Relaxed structures from a DFT study of B on O's site in In2O3 (Ia-3)

They can include metastable forms and reference structures, such as a clean host or a free molecule. Learned potentials proposed many of the starting structures, and made any amorphous part.

A periodic cell (BIn32O47, charge -3), relaxed in r2SCAN:
80
Lattice="0 0 -10.1568 0 10.1568 0 10.1568 0 0" pbc="T T T"
In 7.617 2.179 -10.149
In 2.52 2.885 -10.127
In 0.001 10.14 -10.127
O 3.706 1.358 -9.171
O 6.506 3.743 -9.199
O 1.419 6.413 -9.189
O 8.706 8.806 -9.16
O 9.157 1.437 -8.82
O 0.935 3.683 -8.833
O 6.044 6.503 -8.83
O 4.114 8.727 -8.841
O 6.399 0.959 -8.727
O 3.751 4.119 -8.732
O 8.807 6.065 -8.747
O 1.348 9.114 -8.734
In 5.087 2.535 -7.943
In 10.154 7.629 -7.94
In 2.192 5.097 -7.652
In 2.882 0.005 -7.647
In 7.96 0.026 -7.613
In 7.284 5.077 -7.63
In 0.014 2.534 -7.3
In 5.084 7.637 -7.288
O 1.284 0.941 -6.752
O 8.834 4.125 -6.556
O 3.757 6.058 -6.534
O 6.424 9.182 -6.509
O 4.103 1.453 -6.398
O 6.067 3.666 -6.428
O 0.965 6.511 -6.434
O 9.195 8.76 -6.403
O 1.468 3.798 -6.155
O 8.671 1.368 -6.121
O 6.517 6.428 -6.067
O 3.67 8.821 -6.077
In 5.098 0.009 -5.074
In 2.516 2.214 -5.058
In 7.652 2.889 -5.079
In 0.026 5.04 -5.097
In 5.1 5.091 -5.086
In 2.553 7.24 -5.105
In 7.636 7.972 -5.072
In 0.025 0.036 -5.048
O 8.751 6.437 -4.15
O 6.592 1.334 -4.114
O 3.725 3.768 -4.147
O 1.415 8.648 -4.15
O 9.072 3.793 -3.777
B 0.99 1.495 -3.714
O 1.347 5.952 -3.664
O 4.11 6.503 -3.75
O 6.047 8.702 -3.746
O 3.963 0.89 -3.568
O 6.39 4.125 -3.643
O 8.776 9.118 -3.617
In 5.098 2.525 -2.901
In 0.024 7.594 -2.906
In 2.878 5.016 -2.564
In 7.939 5.117 -2.573
In 2.162 0.048 -2.543
In 7.295 10.153 -2.54
In 10.129 2.556 -2.194
In 5.041 7.634 -2.212
O 6.403 6.059 -1.435
O 9.161 6.505 -1.352
O 3.7 9.17 -1.421
O 8.748 0.9 -1.316
O 6.048 1.434 -1.332
O 4.114 3.633 -1.341
O 1.362 4.172 -1.348
O 0.938 8.661 -1.31
O 8.723 3.733 -0.988
O 3.651 6.401 -0.982
O 6.473 8.811 -0.969
O 1.443 1.297 -0.699
In 5.055 0.017 -0.031
In 5.072 5.068 -0.022
In 10.145 5.088 -0.008
In 7.609 7.291 -0.016
In 2.517 7.945 -0.026

A periodic cell (BIn32O47, charge -1), relaxed in r2SCAN:
80
Lattice="0 0 -10.1568 0 10.1568 0 10.1568 0 0" pbc="T T T"
In 5.081 0 -10.086
In 2.576 7.911 -10.115
In 0.132 0.027 -10.036
O 3.66 1.349 -9.17
O 6.509 3.747 -9.199
O 1.41 6.384 -9.224
O 8.766 8.827 -9.158
O 9.201 1.454 -8.857
O 1.004 3.634 -8.884
O 3.759 4.116 -8.754
O 8.833 6.017 -8.778
O 6.06 6.521 -8.844
O 4.102 8.745 -8.791
O 6.432 1.009 -8.727
O 1.379 9.146 -8.666
In 10.142 7.588 -7.987
In 5.062 2.559 -7.936
In 2.227 5.105 -7.667
In 7.281 5.073 -7.666
In 2.898 0.042 -7.593
In 7.959 0.031 -7.634
In 0.013 2.615 -7.315
In 5.076 7.616 -7.303
O 1.318 1.028 -6.59
O 8.829 4.155 -6.549
O 3.751 6.076 -6.525
O 6.402 9.214 -6.529
O 4.041 1.505 -6.362
O 6.078 3.649 -6.431
O 1.006 6.599 -6.437
O 9.161 8.731 -6.366
O 8.767 1.369 -6.058
O 1.436 3.839 -6.13
O 6.511 6.395 -6.098
O 3.657 8.853 -6.038
In 0.083 0.003 -5.234
In 0.013 5.197 -5.164
In 7.563 7.927 -5.172
In 5.062 0.062 -5.129
In 7.649 2.912 -5.097
In 5.099 5.084 -5.116
In 2.571 7.318 -5.089
In 2.413 2.277 -4.936
O 6.507 1.355 -4.117
O 3.735 3.779 -4.135
O 8.78 6.625 -4.077
O 1.418 8.927 -4.075
O 9.227 3.822 -3.854
O 4.131 6.523 -3.766
O 6.085 8.677 -3.79
O 6.471 4.135 -3.68
O 1.378 6.106 -3.683
O 3.822 0.929 -3.571
O 9.025 9.708 -3.378
In 5.107 2.594 -2.899
In 0.421 2.543 -2.753
In 0.091 7.613 -2.82
In 2.91 5.079 -2.577
B 9.345 0.634 -2.547
In 8.013 5.068 -2.542
In 2.335 10.107 -2.47
In 6.924 10.111 -2.512
In 5.095 7.539 -2.189
O 1.373 4.085 -1.505
O 4.133 3.657 -1.356
O 6.461 6.026 -1.435
O 3.81 9.126 -1.385
O 8.69 0.599 -1.343
O 6.038 1.462 -1.304
O 9.228 6.489 -1.346
O 1.02 8.739 -1.298
O 8.768 3.65 -1.077
O 1.528 1.279 -0.994
O 3.661 6.385 -0.977
O 6.449 8.772 -0.929
In 10.153 4.986 -0.063
In 7.642 2.249 -0.013
In 2.566 2.878 -0.041
In 5.103 5.07 -0.013
In 7.655 7.276 -0.006

A periodic cell (BIn32O47, charge +1), relaxed in r2SCAN:
80
Lattice="0 0 -10.1568 0 10.1568 0 10.1568 0 0" pbc="T T T"
In 7.619 2.196 -10.124
In 0.002 5.11 -10.118
In 5.087 5.085 -10.117
In 7.629 7.27 -10.112
In 2.545 7.937 -10.111
In 5.09 10.148 -10.118
O 3.623 1.342 -9.225
O 6.515 3.744 -9.162
O 8.749 8.822 -9.151
O 1.416 6.429 -9.143
O 9.204 1.419 -8.884
O 0.961 3.637 -8.868
O 6.042 6.514 -8.787
O 4.127 8.722 -8.796
O 1.361 9.2 -8.75
O 6.401 0.973 -8.714
O 3.729 4.106 -8.724
O 8.822 6.066 -8.687
In 5.086 2.564 -7.964
In 10.151 7.666 -7.886
In 2.943 10.147 -7.662
In 2.206 5.105 -7.622
In 7.257 5.1 -7.607
In 7.924 10.132 -7.617
In 10.023 2.646 -7.358
In 5.064 7.628 -7.245
O 1.154 0.849 -6.779
O 8.786 4.169 -6.469
O 3.734 6.072 -6.474
O 6.382 9.176 -6.469
O 4.136 1.434 -6.44
O 6.005 3.686 -6.393
O 0.976 6.547 -6.387
O 9.1 8.736 -6.314
O 8.574 1.42 -6.193
O 1.409 3.762 -6.137
O 6.494 6.417 -6.038
O 3.612 8.868 -6.032
B 1.247 1.057 -5.481
In 7.582 2.902 -5.086
In 0.031 5.074 -5.083
In 2.536 7.31 -5.056
In 5.078 0.01 -5.048
In 2.807 2.41 -5.018
In 5.116 5.148 -5.043
In 7.552 7.886 -5.022
In 9.686 0.004 -4.765
O 6.543 1.33 -4.067
O 8.749 6.347 -4.091
O 3.777 3.842 -4.022
O 1.427 8.832 -4.032
O 9.284 3.548 -3.753
O 4.112 6.541 -3.706
O 5.993 8.732 -3.708
O 6.479 4.119 -3.631
O 1.363 6.03 -3.645
O 3.825 1 -3.515
O 8.67 8.976 -3.447
In 5.166 2.57 -2.795
In 0.045 7.549 -2.831
In 2.895 5.126 -2.486
In 7.983 5.084 -2.509
In 2.326 10.031 -2.542
In 7.199 10.137 -2.46
In 10.096 2.593 -2.113
In 5.098 7.595 -2.148
O 8.829 0.961 -1.454
O 1.336 4.128 -1.417
O 6.433 6.041 -1.393
O 3.781 9.145 -1.358
O 6.069 1.428 -1.275
O 4.125 3.671 -1.312
O 9.195 6.494 -1.302
O 1.001 8.706 -1.311
O 1.441 1.35 -1.239
O 8.713 3.756 -0.939
O 3.66 6.411 -0.921
O 6.506 8.803 -0.907
In 2.54 2.883 -0.035
In 0.012 10.135 -0.032

A periodic cell (BIn32O47, charge +3), relaxed in r2SCAN:
80
Lattice="0 0 -10.1568 0 10.1568 0 10.1568 0 0" pbc="T T T"
In 5.067 5.12 -10.153
In 10.138 5.109 -10.145
In 7.609 7.286 -10.146
In 2.532 7.95 -10.107
In 5.109 10.15 -10.111
O 3.647 1.378 -9.245
O 6.506 3.771 -9.208
O 1.389 6.467 -9.156
O 8.716 8.822 -9.159
O 9.191 1.437 -8.81
O 0.959 3.686 -8.829
O 6.041 6.52 -8.839
O 6.424 0.994 -8.729
O 3.722 4.142 -8.726
O 8.81 6.069 -8.708
O 4.081 8.753 -8.72
O 1.306 9.256 -8.72
In 5.101 2.592 -8.021
In 10.121 7.647 -7.911
In 2.868 0.08 -7.74
In 2.186 5.126 -7.658
In 7.945 0.003 -7.635
In 7.245 5.114 -7.639
In 9.971 2.727 -7.367
In 5.117 7.588 -7.317
O 4.14 1.439 -6.506
O 8.755 4.2 -6.476
O 3.741 6.114 -6.512
O 6.366 9.171 -6.533
O 6.005 3.686 -6.419
O 0.953 6.483 -6.397
O 9.149 8.799 -6.351
O 8.722 1.434 -6.097
O 1.356 3.676 -6.111
O 6.489 6.446 -6.054
O 1.627 0.557 -5.932
O 3.373 9.005 -5.827
In 2.701 2.393 -5.245
In 5.197 0.074 -5.149
In 7.583 2.948 -5.085
In 5.109 5.125 -5.071
In 10.118 5.099 -5.061
In 2.519 7.131 -5.058
In 7.59 7.938 -5.052
B 2.455 9.841 -5.02
In 9.894 0.115 -4.933
O 1.569 8.996 -4.195
O 3.251 0.581 -4.096
O 6.417 1.419 -4.068
O 8.721 6.422 -4.082
O 3.725 3.696 -4.041
O 9.218 3.624 -3.764
O 6.01 8.789 -3.752
O 6.468 4.193 -3.666
O 4.092 6.483 -3.726
O 1.304 6.106 -3.616
O 8.787 9.136 -3.558
In 5.231 2.733 -2.766
In 10.092 7.583 -2.809
In 7.226 0.003 -2.492
In 2.855 5.112 -2.488
In 7.974 5.101 -2.499
In 2.199 10.149 -2.32
In 10.118 2.552 -2.199
In 5.079 7.623 -2.193
O 8.786 0.971 -1.422
O 1.318 4.129 -1.425
O 6.404 6.062 -1.429
O 3.759 9.211 -1.364
O 6.014 1.439 -1.329
O 4.093 3.7 -1.318
O 9.162 6.506 -1.295
O 0.96 8.708 -1.344
O 1.375 1.378 -0.996
O 8.734 3.741 -0.974
O 3.642 6.457 -0.957
O 6.484 8.819 -0.951
In 7.613 2.219 0
In 2.52 2.929 -0.007
In 10.094 10.147 -0.005

A periodic cell (BIn32O47, charge -2, atomic moments summing to 0.7 μB), relaxed in r2SCAN:
80
Lattice="0 0 -10.1568 0 10.1568 0 10.1568 0 0" pbc="T T T"
In 5.067 0.012 -10.106
In 2.57 7.918 -10.124
In 0.135 0.023 -10.035
O 3.667 1.355 -9.161
O 6.508 3.748 -9.201
O 1.414 6.387 -9.22
O 8.76 8.829 -9.155
O 9.201 1.452 -8.856
O 0.999 3.643 -8.875
O 3.763 4.121 -8.752
O 8.829 6.03 -8.776
O 6.059 6.523 -8.846
O 4.103 8.744 -8.801
O 6.433 1.004 -8.732
O 1.378 9.146 -8.652
In 10.142 7.592 -7.982
In 5.068 2.556 -7.932
In 2.224 5.103 -7.667
In 7.284 5.072 -7.667
In 2.903 0.044 -7.59
In 7.961 0.036 -7.629
In 0.017 2.608 -7.314
In 5.076 7.62 -7.306
O 1.322 1.029 -6.594
O 8.833 4.147 -6.563
O 3.757 6.072 -6.531
O 6.403 9.213 -6.531
O 4.041 1.506 -6.362
O 6.083 3.65 -6.43
O 1.003 6.583 -6.444
O 9.161 8.733 -6.371
O 8.779 1.362 -6.059
O 1.446 3.832 -6.138
O 6.511 6.399 -6.1
O 3.665 8.848 -6.044
In 0.014 5.183 -5.163
In 7.569 7.932 -5.173
In 0.105 10.147 -5.223
In 5.061 0.065 -5.124
In 7.657 2.907 -5.092
In 5.101 5.082 -5.115
In 2.571 7.3 -5.094
In 2.399 2.274 -4.91
O 6.522 1.35 -4.127
O 3.736 3.782 -4.139
O 8.777 6.634 -4.077
O 1.4 8.84 -4.112
O 9.194 3.843 -3.854
O 4.135 6.518 -3.767
O 6.093 8.677 -3.789
O 6.454 4.137 -3.674
O 1.377 6.068 -3.68
O 3.853 0.94 -3.569
O 9.021 9.709 -3.388
In 5.11 2.59 -2.902
In 0.101 7.597 -2.82
In 0.416 2.561 -2.748
In 2.911 5.07 -2.576
B 9.39 0.621 -2.548
In 7.998 5.077 -2.544
In 2.281 10.133 -2.502
In 6.948 10.118 -2.521
In 5.076 7.561 -2.193
O 1.38 4.105 -1.474
O 4.137 3.654 -1.353
O 6.449 6.042 -1.439
O 3.783 9.146 -1.4
O 8.709 0.586 -1.347
O 6.056 1.467 -1.309
O 9.214 6.492 -1.344
O 1.004 8.707 -1.27
O 8.762 3.665 -1.067
O 3.662 6.389 -0.979
O 1.523 1.292 -0.934
O 6.443 8.78 -0.937
In 10.15 4.995 -0.058
In 7.651 2.247 -0.015
In 2.564 2.884 -0.03
In 5.104 5.073 -0.018
In 7.65 7.286 -0.01

A periodic cell (BIn32O47, atomic moments summing to 0.7 μB), relaxed in r2SCAN:
80
Lattice="0 0 -10.1568 0 10.1568 0 10.1568 0 0" pbc="T T T"
In 5.078 0.003 -10.104
In 2.577 7.925 -10.123
In 0.127 0.023 -10.02
O 3.66 1.352 -9.189
O 6.526 3.755 -9.219
O 1.417 6.4 -9.221
O 8.766 8.825 -9.164
O 9.197 1.456 -8.855
O 1.003 3.648 -8.862
O 3.766 4.125 -8.75
O 8.833 6.017 -8.779
O 6.064 6.521 -8.843
O 4.11 8.745 -8.804
O 6.435 1.002 -8.742
O 1.381 9.15 -8.659
In 5.082 2.564 -7.963
In 10.147 7.586 -7.985
In 2.226 5.104 -7.654
In 7.28 5.076 -7.663
In 2.914 0.033 -7.61
In 7.955 0.027 -7.636
In 0.007 2.615 -7.305
In 5.073 7.613 -7.305
O 1.351 1.041 -6.562
O 8.828 4.159 -6.539
O 3.749 6.073 -6.521
O 6.406 9.209 -6.535
O 4.084 1.485 -6.404
O 6.08 3.649 -6.441
O 1.007 6.585 -6.437
O 9.16 8.723 -6.38
O 8.774 1.36 -6.06
O 1.431 3.816 -6.09
O 6.508 6.396 -6.1
O 3.657 8.849 -6.045
In 0.091 10.142 -5.251
In 0.014 5.193 -5.15
In 7.56 7.922 -5.178
In 5.065 0.046 -5.131
In 7.648 2.909 -5.102
In 5.096 5.082 -5.12
In 2.573 7.314 -5.086
In 2.504 2.267 -5.033
O 6.495 1.353 -4.12
O 3.713 3.776 -4.134
O 8.78 6.625 -4.077
O 1.413 8.917 -4.075
O 9.231 3.81 -3.846
O 4.137 6.52 -3.767
O 6.077 8.678 -3.797
O 6.468 4.133 -3.684
O 1.379 6.103 -3.679
O 3.758 0.975 -3.623
O 9.02 9.68 -3.415
In 5.1 2.602 -2.899
In 0.099 7.603 -2.816
B 9.353 0.582 -2.58
In 2.916 5.091 -2.577
In 8.005 5.089 -2.56
In 0.241 2.612 -2.514
In 2.306 10.139 -2.473
In 6.919 10.113 -2.52
In 5.087 7.551 -2.193
O 1.385 4.117 -1.481
O 8.699 0.576 -1.368
O 4.134 3.669 -1.357
O 6.465 6.029 -1.437
O 3.794 9.155 -1.406
O 6.041 1.469 -1.312
O 9.221 6.483 -1.345
O 1.006 8.762 -1.298
O 8.824 3.602 -1.104
O 1.474 1.328 -0.99
O 3.663 6.404 -0.98
O 6.444 8.773 -0.939
In 7.635 2.238 -0.011
In 2.575 2.898 -0.027
In 0.011 5.018 -0.043
In 5.1 5.083 -0.014
In 7.649 7.28 -0.006

A periodic cell (BIn32O47, charge +2, atomic moments summing to 0.7 μB), relaxed in r2SCAN:
80
Lattice="0 0 -10.1568 0 10.1568 0 10.1568 0 0" pbc="T T T"
In 7.614 7.286 -10.148
In 2.524 7.953 -10.113
In 10.091 10.142 -10.149
In 5.105 10.152 -10.109
O 3.654 1.381 -9.238
O 6.514 3.774 -9.217
O 1.38 6.466 -9.164
O 8.709 8.821 -9.14
O 9.196 1.439 -8.803
O 0.961 3.689 -8.827
O 6.043 6.522 -8.846
O 6.434 0.994 -8.725
O 3.726 4.144 -8.731
O 8.815 6.069 -8.714
O 4.079 8.752 -8.727
O 1.305 9.249 -8.715
In 5.108 2.592 -8.025
In 10.117 7.657 -7.89
In 2.867 0.08 -7.74
In 2.186 5.129 -7.665
In 7.964 0.016 -7.607
In 7.25 5.119 -7.646
In 9.979 2.722 -7.36
In 5.122 7.591 -7.321
O 4.151 1.437 -6.506
O 8.759 4.207 -6.488
O 3.742 6.118 -6.519
O 6.373 9.172 -6.538
O 6.006 3.693 -6.427
O 0.953 6.479 -6.399
O 9.188 8.85 -6.31
O 8.717 1.452 -6.089
O 1.358 3.678 -6.105
O 6.501 6.451 -6.056
O 1.637 0.55 -5.939
O 3.37 8.997 -5.843
In 5.199 0.072 -5.152
In 2.696 2.378 -5.243
In 7.575 2.961 -5.09
In 5.108 5.131 -5.077
In 10.112 5.103 -5.064
In 2.517 7.129 -5.061
In 7.612 7.956 -5.06
B 2.455 9.827 -5.03
In 9.91 0.236 -4.799
O 1.584 8.975 -4.199
O 3.261 0.559 -4.105
O 6.424 1.417 -4.068
O 8.717 6.422 -4.087
O 3.719 3.691 -4.046
O 9.187 3.657 -3.772
O 6.001 8.786 -3.758
O 6.454 4.196 -3.666
O 4.086 6.479 -3.727
O 1.301 6.103 -3.617
O 8.767 9.118 -3.539
In 5.225 2.726 -2.769
In 10.089 7.583 -2.819
In 2.849 5.104 -2.489
In 7.976 5.092 -2.501
In 7.215 10.152 -2.485
In 2.174 0.013 -2.33
In 10.133 2.481 -2.277
In 5.07 7.626 -2.197
O 8.769 0.948 -1.398
O 1.311 4.099 -1.449
O 6.406 6.064 -1.435
O 3.745 9.222 -1.374
O 6.01 1.438 -1.325
O 4.092 3.698 -1.316
O 9.163 6.501 -1.299
O 0.95 8.708 -1.347
O 8.752 3.714 -1.002
O 3.636 6.458 -0.961
O 1.374 1.36 -0.943
O 6.473 8.813 -0.947
In 7.625 2.219 -0.002
In 2.514 2.924 -0.009
In 5.069 5.121 -0.003
In 10.136 5.091 -0.005

A periodic cell (BIn32O47, charge +5), relaxed in r2SCAN:
80
Lattice="0 0 -10.1568 0 10.1568 0 10.1568 0 0" pbc="T T T"
In 7.589 2.223 -10.136
In 5.066 5.116 -10.141
In 10.134 5.136 -10.114
In 7.605 7.278 -10.14
In 2.555 7.937 -10.079
In 5.122 10.143 -10.097
O 3.62 1.366 -9.253
O 6.491 3.763 -9.189
O 8.73 8.823 -9.193
O 1.399 6.466 -9.148
O 9.185 1.43 -8.818
O 0.958 3.673 -8.829
O 6.053 6.505 -8.839
O 6.41 0.993 -8.72
O 3.716 4.135 -8.713
O 8.803 6.058 -8.696
O 4.084 8.75 -8.698
O 1.302 9.275 -8.706
In 5.092 2.591 -8.023
In 10.12 7.617 -7.949
In 2.873 0.067 -7.728
In 2.19 5.133 -7.651
In 7.909 10.123 -7.674
In 7.25 5.09 -7.63
In 9.972 2.716 -7.366
In 5.133 7.564 -7.329
O 4.142 1.406 -6.514
O 3.742 6.125 -6.502
O 6.343 9.161 -6.522
O 5.996 3.658 -6.402
O 8.758 4.17 -6.445
O 0.957 6.498 -6.387
O 9.065 8.685 -6.428
O 8.75 1.381 -6.087
O 1.358 3.679 -6.104
O 6.492 6.418 -6.058
O 1.587 0.642 -5.889
O 3.314 9.059 -5.768
In 2.784 2.457 -5.313
In 5.183 0.059 -5.135
In 7.588 2.917 -5.081
In 5.12 5.127 -5.062
In 10.124 5.104 -5.052
In 2.526 7.151 -5.058
In 9.874 10.075 -5.131
In 7.546 7.901 -5.04
B 2.418 9.918 -4.979
O 1.499 9.086 -4.165
O 3.193 0.656 -4.059
O 6.397 1.415 -4.066
O 8.725 6.42 -4.066
O 3.732 3.712 -4.029
O 9.287 3.541 -3.751
O 6.504 4.184 -3.669
O 4.097 6.502 -3.726
O 6.014 8.789 -3.743
O 1.311 6.136 -3.614
O 8.814 9.178 -3.598
In 10.089 7.594 -2.79
In 5.251 2.75 -2.749
In 7.229 0.013 -2.495
In 2.863 5.139 -2.479
In 7.963 5.124 -2.49
In 2.278 10.09 -2.279
In 5.104 7.608 -2.179
In 10.06 2.671 -2.044
O 8.805 1.009 -1.447
O 1.317 4.169 -1.4
O 6.401 6.057 -1.422
O 6.022 1.439 -1.321
O 4.089 3.705 -1.319
O 9.166 6.516 -1.288
O 0.979 8.718 -1.328
O 3.802 9.179 -1.331
O 1.38 1.406 -1.136
O 6.509 8.828 -0.954
O 8.674 3.8 -0.915
O 3.65 6.456 -0.947
In 2.529 2.939 -0.011
In 10.099 10.155 -0.018

A periodic cell (BIn32O47, charge +4, atomic moments summing to 0.6 μB), relaxed in r2SCAN:
80
Lattice="0 0 -10.1568 0 10.1568 0 10.1568 0 0" pbc="T T T"
In 7.6 2.215 -10.154
In 7.606 7.276 -10.152
In 10.135 5.119 -10.133
In 2.545 7.938 -10.1
In 5.115 10.14 -10.113
O 3.632 1.367 -9.263
O 6.497 3.761 -9.209
O 1.394 6.462 -9.16
O 8.723 8.817 -9.19
O 9.188 1.425 -8.824
O 0.959 3.671 -8.837
O 6.047 6.506 -8.849
O 6.416 0.987 -8.734
O 3.719 4.134 -8.726
O 8.805 6.059 -8.71
O 4.081 8.747 -8.717
O 1.302 9.262 -8.722
In 5.098 2.587 -8.033
In 10.12 7.625 -7.943
In 2.868 0.072 -7.746
In 2.188 5.126 -7.662
In 7.922 10.131 -7.667
In 7.248 5.094 -7.643
In 9.975 2.71 -7.373
In 5.124 7.569 -7.335
O 4.142 1.413 -6.525
O 8.755 4.175 -6.469
O 3.739 6.12 -6.515
O 6.347 9.159 -6.535
O 5.998 3.666 -6.418
O 0.953 6.489 -6.4
O 9.099 8.725 -6.405
O 8.733 1.395 -6.101
O 1.356 3.676 -6.115
O 6.49 6.424 -6.066
O 1.599 0.613 -5.916
O 3.324 9.037 -5.807
In 2.756 2.431 -5.298
In 5.184 0.06 -5.148
In 7.584 2.923 -5.093
In 5.113 5.125 -5.074
In 10.121 5.097 -5.067
In 2.518 7.143 -5.068
In 7.562 7.909 -5.054
In 9.875 10.145 -5.061
B 2.427 9.886 -5.015
O 1.525 9.055 -4.19
O 3.225 0.626 -4.086
O 6.404 1.41 -4.076
O 8.72 6.413 -4.081
O 3.729 3.707 -4.042
O 9.258 3.569 -3.769
O 6.011 8.783 -3.757
O 6.488 4.182 -3.678
O 4.091 6.495 -3.736
O 1.306 6.122 -3.624
O 8.801 9.152 -3.586
In 5.238 2.735 -2.767
In 10.086 7.581 -2.803
In 7.227 0.005 -2.504
In 2.858 5.125 -2.492
In 7.967 5.105 -2.503
In 2.248 10.112 -2.31
In 5.093 7.609 -2.194
In 10.089 2.617 -2.122
O 8.798 0.989 -1.449
O 1.315 4.152 -1.418
O 6.402 6.054 -1.436
O 3.784 9.187 -1.356
O 6.018 1.434 -1.333
O 4.09 3.699 -1.329
O 9.162 6.504 -1.299
O 0.973 8.707 -1.346
O 1.379 1.391 -1.088
O 8.703 3.767 -0.951
O 3.646 6.452 -0.959
O 6.499 8.819 -0.963
In 2.525 2.931 -0.019
In 5.066 5.112 0
In 10.097 10.145 -0.025

A periodic cell (BIn32O47, charge +3), relaxed in r2SCAN:
80
Lattice="0 0 -10.1568 0 10.1568 0 10.1568 0 0" pbc="T T T"
In 2.543 2.837 -10.153
In 5.139 5.032 -10.138
In 10.133 5.034 -10.106
In 7.619 7.246 -10.129
In 2.566 7.959 -10.106
In 5.112 10.115 -10.116
O 3.654 1.317 -9.197
O 6.519 3.695 -9.18
O 1.416 6.412 -9.212
O 8.747 8.793 -9.207
O 9.181 1.379 -8.857
O 3.756 4.081 -8.761
O 6.056 6.474 -8.799
O 4.128 8.709 -8.786
O 6.42 0.953 -8.707
O 1.006 3.633 -8.709
O 8.821 6.018 -8.703
O 1.344 9.192 -8.737
In 5.081 2.51 -7.95
In 0 7.618 -7.995
In 2.262 5.136 -7.716
In 2.9 10.129 -7.657
In 7.252 5.042 -7.642
In 7.951 10.105 -7.646
In 10.091 2.456 -7.332
In 5.111 7.605 -7.278
O 8.81 4.017 -6.571
O 1.289 0.948 -6.543
O 3.757 6.02 -6.468
O 6.422 9.16 -6.505
O 4.1 1.378 -6.405
O 6.025 3.649 -6.393
O 0.972 6.469 -6.44
O 9.192 8.684 -6.417
O 8.725 1.294 -6.054
O 6.564 6.4 -6.034
O 3.648 8.826 -6.033
O 1.603 3.796 -5.848
In 9.886 5.195 -5.243
In 2.513 1.833 -5.06
In 7.583 2.813 -5.093
In 5.16 5.131 -5.054
In 2.571 7.291 -5.126
In 7.601 7.981 -5.078
In 5.121 10.12 -5.083
In 10.129 10.087 -5.104
B 2.216 4.364 -4.738
O 3.387 3.801 -4.255
O 6.481 1.314 -4.088
O 1.605 5.398 -4.056
O 8.759 6.465 -4.036
O 1.373 8.665 -4.033
O 9.187 3.651 -3.805
O 4.049 6.462 -3.672
O 6.04 8.7 -3.727
O 8.782 9.233 -3.666
O 3.752 0.957 -3.585
O 6.356 4.066 -3.635
In 5.138 2.467 -2.804
In 9.981 7.751 -2.752
In 7.955 5.031 -2.51
In 2.251 10.052 -2.487
In 7.257 10.141 -2.506
In 2.935 5.151 -2.299
In 10.156 2.543 -2.246
In 5.117 7.603 -2.162
O 8.845 0.957 -1.466
O 4.122 3.63 -1.387
O 1.349 4.132 -1.38
O 6.436 6.012 -1.421
O 3.768 9.148 -1.389
O 6.069 1.382 -1.292
O 9.198 6.459 -1.321
O 0.989 8.705 -1.304
O 1.431 1.345 -1.102
O 8.76 3.698 -0.983
O 6.53 8.787 -0.953
O 3.729 6.434 -0.86
In 7.63 2.166 0.001
In 0.004 10.153 -0.018
